Relaxed structures: BaYSe2F

Biaxial strain was applied to BaYSe2F in the (001) plane. Positive strain is tensile. Indices refer to the conventional cell of the ordered crystal (P4/mmm). The atoms and the rest of the lattice relaxed, so that the only stress is the imposed one.

BaYSe2F (P4/mmm), relaxed in BEEF-vdW (VASP):
{"group": "P4/mmm", "cell": {"a": 5.63, "c": 4.411}, "sites": [["Ba", "1a", 0, 0, 0], ["F", "1c", 0.5, 0.5, 0], ["Se", "2e", 0, 0.5, 0.5], ["Y", "1d", 0.5, 0.5, 0.5]]}

BaYSe2F (P4/mmm), relaxed in rev-vdW-DF2 (CP2K):
{"group": "P4/mmm", "cell": {"a": 5.589, "c": 4.378}, "sites": [["Ba", "1a", 0, 0, 0], ["F", "1c", 0.5, 0.5, 0], ["Se", "2e", 0, 0.5, 0.5], ["Y", "1d", 0.5, 0.5, 0.5]]}

BaYSe2F (P4/mmm), -1% biaxial strain in the (001) plane, relaxed in r2SCAN (our DFT code):
{"group": "P4/mmm", "cell": {"a": 5.532, "c": 4.365}, "sites": [["Ba", "1a", 0, 0, 0], ["F", "1c", 0.5, 0.5, 0], ["Se", "2e", 0, 0.5, 0.5], ["Y", "1d", 0.5, 0.5, 0.5]]}

BaYSe2F (P4/mmm), -1% biaxial strain in the (001) plane, relaxed in PBEsol (our DFT code):
{"group": "P4/mmm", "cell": {"a": 5.473, "c": 4.323}, "sites": [["Ba", "1a", 0, 0, 0], ["F", "1c", 0.5, 0.5, 0], ["Se", "2e", 0, 0.5, 0.5], ["Y", "1d", 0.5, 0.5, 0.5]]}

BaYSe2F (P4/mmm), -1% biaxial strain in the (001) plane, relaxed in BEEF-vdW (VASP):
{"group": "P4/mmm", "cell": {"a": 5.574, "c": 4.422}, "sites": [["Ba", "1a", 0, 0, 0], ["F", "1c", 0.5, 0.5, 0], ["Se", "2e", 0, 0.5, 0.5], ["Y", "1d", 0.5, 0.5, 0.5]]}

BaYSe2F (P4/mmm), -1% biaxial strain in the (001) plane, relaxed in rev-vdW-DF2 (CP2K):
{"group": "P4/mmm", "cell": {"a": 5.533, "c": 4.389}, "sites": [["Ba", "1a", 0, 0, 0], ["F", "1c", 0.5, 0.5, 0], ["Se", "2e", 0, 0.5, 0.5], ["Y", "1d", 0.5, 0.5, 0.5]]}

BaYSe2F (P4/mmm), -2% biaxial strain in the (001) plane, relaxed in r2SCAN (our DFT code):
{"group": "P4/mmm", "cell": {"a": 5.476, "c": 4.376}, "sites": [["Ba", "1a", 0, 0, 0], ["F", "1c", 0.5, 0.5, 0], ["Se", "2e", 0, 0.5, 0.5], ["Y", "1d", 0.5, 0.5, 0.5]]}

BaYSe2F (P4/mmm), -2% biaxial strain in the (001) plane, relaxed in PBEsol (our DFT code):
{"group": "P4/mmm", "cell": {"a": 5.418, "c": 4.333}, "sites": [["Ba", "1a", 0, 0, 0], ["F", "1c", 0.5, 0.5, 0], ["Se", "2e", 0, 0.5, 0.5], ["Y", "1d", 0.5, 0.5, 0.5]]}

BaYSe2F (P4/mmm), -2% biaxial strain in the (001) plane, relaxed in BEEF-vdW (VASP):
{"group": "P4/mmm", "cell": {"a": 5.518, "c": 4.433}, "sites": [["Ba", "1a", 0, 0, 0], ["F", "1c", 0.5, 0.5, 0], ["Se", "2e", 0, 0.5, 0.5], ["Y", "1d", 0.5, 0.5, 0.5]]}

BaYSe2F (P4/mmm), -2% biaxial strain in the (001) plane, relaxed in rev-vdW-DF2 (CP2K):
{"group": "P4/mmm", "cell": {"a": 5.477, "c": 4.4}, "sites": [["Ba", "1a", 0, 0, 0], ["F", "1c", 0.5, 0.5, 0], ["Se", "2e", 0, 0.5, 0.5], ["Y", "1d", 0.5, 0.5, 0.5]]}

BaYSe2F (P4/mmm), -3% biaxial strain in the (001) plane, relaxed in r2SCAN (our DFT code):
{"group": "P4/mmm", "cell": {"a": 5.42, "c": 4.389}, "sites": [["Ba", "1a", 0, 0, 0], ["F", "1c", 0.5, 0.5, 0], ["Se", "2e", 0, 0.5, 0.5], ["Y", "1d", 0.5, 0.5, 0.5]]}

BaYSe2F (P4/mmm), -3% biaxial strain in the (001) plane, relaxed in PBEsol (our DFT code):
{"group": "P4/mmm", "cell": {"a": 5.363, "c": 4.345}, "sites": [["Ba", "1a", 0, 0, 0], ["F", "1c", 0.5, 0.5, 0], ["Se", "2e", 0, 0.5, 0.5], ["Y", "1d", 0.5, 0.5, 0.5]]}

BaYSe2F (P4/mmm), -3% biaxial strain in the (001) plane, relaxed in BEEF-vdW (VASP):
{"group": "P4/mmm", "cell": {"a": 5.462, "c": 4.445}, "sites": [["Ba", "1a", 0, 0, 0], ["F", "1c", 0.5, 0.5, 0], ["Se", "2e", 0, 0.5, 0.5], ["Y", "1d", 0.5, 0.5, 0.5]]}

BaYSe2F (P4/mmm), -3% biaxial strain in the (001) plane, relaxed in r2SCAN+D3(BJ) (our DFT code):
{"group": "P4/mmm", "cell": {"a": 5.396, "c": 4.369}, "sites": [["Ba", "1a", 0, 0, 0], ["F", "1c", 0.5, 0.5, 0], ["Se", "2e", 0, 0.5, 0.5], ["Y", "1d", 0.5, 0.5, 0.5]]}

BaYSe2F (P4/mmm), -3% biaxial strain in the (001) plane, relaxed in rev-vdW-DF2 (CP2K):
{"group": "P4/mmm", "cell": {"a": 5.421, "c": 4.413}, "sites": [["Ba", "1a", 0, 0, 0], ["F", "1c", 0.5, 0.5, 0], ["Se", "2e", 0, 0.5, 0.5], ["Y", "1d", 0.5, 0.5, 0.5]]}

BaYSe2F (P4/mmm), -3% biaxial strain in the (001) plane, other dimensions held, relaxed in r2SCAN (our DFT code):
{"group": "P4/mmm", "cell": {"a": 5.42, "c": 4.355}, "sites": [["Ba", "1a", 0, 0, 0], ["F", "1c", 0.5, 0.5, 0], ["Se", "2e", 0, 0.5, 0.5], ["Y", "1d", 0.5, 0.5, 0.5]]}

BaYSe2F (P4/mmm), -3% biaxial strain in the (001) plane, other dimensions held, relaxed in PBEsol (our DFT code):
{"group": "P4/mmm", "cell": {"a": 5.363, "c": 4.313}, "sites": [["Ba", "1a", 0, 0, 0], ["F", "1c", 0.5, 0.5, 0], ["Se", "2e", 0, 0.5, 0.5], ["Y", "1d", 0.5, 0.5, 0.5]]}

BaYSe2F (P4/mmm), -3% biaxial strain in the (001) plane, other dimensions held, relaxed in BEEF-vdW (VASP):
{"group": "P4/mmm", "cell": {"a": 5.462, "c": 4.411}, "sites": [["Ba", "1a", 0, 0, 0], ["F", "1c", 0.5, 0.5, 0], ["Se", "2e", 0, 0.5, 0.5], ["Y", "1d", 0.5, 0.5, 0.5]]}

BaYSe2F (P4/mmm), -3% biaxial strain in the (001) plane, other dimensions held, relaxed in rev-vdW-DF2 (CP2K):
{"group": "P4/mmm", "cell": {"a": 5.421, "c": 4.378}, "sites": [["Ba", "1a", 0, 0, 0], ["F", "1c", 0.5, 0.5, 0], ["Se", "2e", 0, 0.5, 0.5], ["Y", "1d", 0.5, 0.5, 0.5]]}
